Relaxed structures: HfRhSn

One point defect at a time was put into HfRhSn: Rh vacancy (9-fold site); Sn-on-Rh antisite (10-fold site); O interstitial. The perfect cell has 36 atoms. Its lattice was held, and the atoms relaxed.

HfRhSn (P-62c), relaxed in r2SCAN:
{"group": "P-62c", "cell": {"a": 7.326, "c": 7.222}, "sites": [["Hf", "6h", 0.0178, 0.4058, 0.25], ["Rh", "2b", 0, 0, 0.25], ["Rh", "4f", "1/3", "2/3", 0.5366], ["Sn", "6g", 0, 0.7297, 0]]}

HfRhSn (P-62c), relaxed in PBEsol:
{"group": "P-62c", "cell": {"a": 7.299, "c": 7.138}, "sites": [["Hf", "6h", 0.019, 0.6125, 0.75], ["Rh", "2b", 0, 0, 0.25], ["Rh", "4f", "1/3", "2/3", 0.0365], ["Sn", "6g", 0, 0.2707, 0]]}

A neutral Rh vacancy (9-fold site) in HfRhSn (P-62c), 36-atom cell, relaxed in r2SCAN:
{"group": "P-6", "cell": {"a": 7.326, "c": 14.443}, "sites": [["Hf", "3j", 0.0277, 0.4252, 0], ["Hf", "3k", 0.0179, 0.4063, 0.5], ["Hf", "6l", 0.407, 0.0197, 0.2472], ["Rh", "1b", 0, 0, 0.5], ["Rh", "2g", 0, 0, 0.2448], ["Rh", "2h", "1/3", "2/3", 0.1446], ["Rh", "2h", "1/3", "2/3", 0.3535], ["Rh", "2i", "2/3", "1/3", 0.1058], ["Rh", "2i", "2/3", "1/3", 0.3921], ["Sn", "6l", 0.0003, 0.7379, 0.1181], ["Sn", "6l", 0.0011, 0.7316, 0.3729]]}

A neutral Rh vacancy (9-fold site) in HfRhSn (P-62c), 36-atom cell, relaxed in PBEsol:
{"group": "P-6", "cell": {"a": 7.299, "c": 14.276}, "sites": [["Hf", "3j", 0.0289, 0.4253, 0], ["Hf", "3k", 0.0193, 0.4073, 0.5], ["Hf", "6l", 0.4076, 0.0208, 0.247], ["Rh", "1b", 0, 0, 0.5], ["Rh", "2g", 0, 0, 0.2456], ["Rh", "2h", "1/3", "2/3", 0.1447], ["Rh", "2h", "1/3", "2/3", 0.3536], ["Rh", "2i", "2/3", "1/3", 0.1062], ["Rh", "2i", "2/3", "1/3", 0.3921], ["Sn", "6l", 0, 0.7384, 0.1178], ["Sn", "6l", 0.0011, 0.7308, 0.3731]]}

A neutral Sn-on-Rh antisite (10-fold site) in HfRhSn (P-62c), 36-atom cell, relaxed in r2SCAN:
36
Lattice="7.3257 0 0 -3.6629 6.3443 0 0 0 14.4433" pbc="T T T"
Rh 3.663 2.115 0.338
Rh 0 0 1.701
Hf -1.351 2.572 1.733
Hf 2.111 3.888 1.733
Hf -0.76 6.229 1.733
Rh 3.663 2.115 3.3
Sn 5.442 0.133 3.562
Sn 1.057 1.565 3.562
Sn 4.49 4.647 3.562
Sn 0 4.23 3.958
Rh 0 0 5.474
Hf 2.915 0.315 5.549
Hf 5.595 2.367 5.549
Hf 2.478 3.662 5.549
Rh 0 4.23 6.76
Sn 0.934 1.756 7.271
Sn -2.609 4.657 7.271
Sn 1.675 6.276 7.271
Rh 3.663 2.115 7.538
Rh 0 0 9.047
Hf -1.348 2.586 9.078
Hf 2.097 3.884 9.078
Hf -0.749 6.219 9.078
Rh 3.663 2.115 10.55
Sn 5.344 0.004 10.837
Sn 0.994 1.715 10.837
Sn 4.651 4.626 10.837
Rh 0 4.23 11.097
Rh 0 0 12.617
Hf 2.912 0.138 12.614
Hf 5.75 2.453 12.614
Hf 2.327 3.753 12.614
Rh 0 4.23 14.19
Sn 5.326 0.008 14.382
Sn 1.007 1.728 14.382
Sn 4.656 4.609 14.382

A neutral Sn-on-Rh antisite (10-fold site) in HfRhSn (P-62c), 36-atom cell, relaxed in PBEsol:
36
Lattice="7.2987 0 0 -3.6493 6.3208 0 0 0 14.2761" pbc="T T T"
Rh 3.649 2.107 0.339
Rh 0 0 1.675
Hf -1.338 2.563 1.713
Hf 2.098 3.881 1.713
Hf -0.76 6.198 1.713
Rh 3.649 2.107 3.257
Sn 5.415 0.13 3.518
Sn 1.055 1.567 3.518
Sn 4.479 4.624 3.518
Sn 0 4.214 3.914
Rh 0 0 5.412
Hf 2.907 0.316 5.48
Hf 5.571 2.36 5.48
Hf 2.469 3.645 5.48
Rh 0 4.214 6.688
Sn 0.936 1.752 7.187
Sn -2.6 4.634 7.187
Sn 1.663 6.256 7.187
Rh 3.649 2.107 7.455
Rh 0 0 8.943
Hf -1.334 2.582 8.972
Hf 2.08 3.874 8.972
Hf -0.746 6.185 8.972
Rh 3.649 2.107 10.426
Sn 5.319 0.004 10.713
Sn 0.993 1.713 10.713
Sn 4.636 4.604 10.713
Rh 0 4.214 10.977
Rh 0 0 12.476
Hf 2.901 0.145 12.469
Hf 5.723 2.439 12.469
Hf 2.325 3.736 12.469
Rh 0 4.214 14.022
Sn 5.297 0.008 14.215
Sn 1.008 1.73 14.215
Sn 4.643 4.583 14.215

A neutral O interstitial in HfRhSn (P-62c), 36-atom cell, relaxed in r2SCAN:
{"group": "P-6", "cell": {"a": 7.326, "c": 14.443}, "sites": [["Hf", "3j", 0.3172, 0.0529, 0], ["Hf", "3k", 0.3117, 0.0539, 0.5], ["Hf", "6l", 0.3534, 0.0744, 0.2529], ["O", "1a", 0, 0, 0], ["Rh", "1c", "1/3", "2/3", 0], ["Rh", "1d", "1/3", "2/3", 0.5], ["Rh", "2g", 0, 0, 0.1513], ["Rh", "2g", 0, 0, 0.3559], ["Rh", "2h", "1/3", "2/3", 0.255], ["Rh", "2i", "2/3", "1/3", 0.1054], ["Rh", "2i", "2/3", "1/3", 0.3945], ["Sn", "6l", 0.0613, 0.6662, 0.3771], ["Sn", "6l", 0.0645, 0.6625, 0.1296]]}

A neutral O interstitial in HfRhSn (P-62c), 36-atom cell, relaxed in PBEsol:
{"group": "P-6", "cell": {"a": 7.299, "c": 14.276}, "sites": [["Hf", "3j", 0.3158, 0.0525, 0], ["Hf", "3k", 0.3103, 0.053, 0.5], ["Hf", "6l", 0.3545, 0.0747, 0.2526], ["O", "1a", 0, 0, 0], ["Rh", "1c", "1/3", "2/3", 0], ["Rh", "1d", "1/3", "2/3", 0.5], ["Rh", "2g", 0, 0, 0.1522], ["Rh", "2g", 0, 0, 0.356], ["Rh", "2h", "1/3", "2/3", 0.2546], ["Rh", "2i", "2/3", "1/3", 0.106], ["Rh", "2i", "2/3", "1/3", 0.3945], ["Sn", "6l", 0.0608, 0.6664, 0.3769], ["Sn", "6l", 0.0637, 0.6632, 0.1292]]}
